Crystal record: W3CrCN3 (Pm)

The starting structure is that of WN (P-6m2), with 1/4 of the W replaced by Cr and 1/4 of the N replaced by C in one ordered arrangement.

How was it computed?
The geometry is from PBEsol (VASP, 520 eV cutoff) under symmetry constraints. Single-point runs followed with LAK (VASP). Values from the machine-learned potential PET-OMat-S follow a separate relaxation.

Computing times, on virtual CPUs of a shared server
Method | k-points | One run
PBEsol (VASP) | 7×12×7 | 3.4 min on 6 CPUs
LAK (VASP) | 7×12×7 | 8.5 min on 4 CPUs
PET-OMat-S | n/a | under 1 s on 1 CPU
One run is the wall time to compute the 8-atom cell from scratch, at fixed geometry with those k-points, plus any analysis of its bands, orbitals and charges, which differs between methods.

The formation energy's elemental references include diamond-cubic C. The density of states is a broadened average over interpolated bands, and can be 20% or more from the value at the Fermi level itself. The spins were started parallel, and another order may lie lower.

Where are the atoms?
The crystal is monoclinic (Pm). Its primitive cell in POSCAR format:
W3CrCN3
1.0
5.6753 0 -0.0351
0 2.8428 0
-2.8209 0 4.8283
C N Cr W
1 3 1 3
Direct
0.916 0 0.0751
0.6668 0.5 0.3404
0.4062 0 0.5777
0.1738 0.5 0.8349
0.7548 0.5 0.761
0.5068 0 0.9944
0.2473 0.5 0.2511
0.9949 0 0.4988

What does the calculation predict?
Formation energy (eV/atom): PBEsol gives −0.413, PET-OMat-S gives −0.328
Spin moment per atom (μB): PBEsol gives 0.13, LAK gives 0.29
Volume per atom (Å³): PBEsol gives 9.70, PET-OMat-S gives 9.97
Bulk modulus (GPa): PET-OMat-S gives 338
Density of states at E_F (states/eV per atom): PBEsol gives 0.52, LAK gives 0.22

It has no band gap in PBEsol, and the states at the Fermi level are mainly Cr d and W d.

What is known of its stability?
At 0 K, PET-OMat-S finds no imaginary vibration in a supercell of 16 atoms.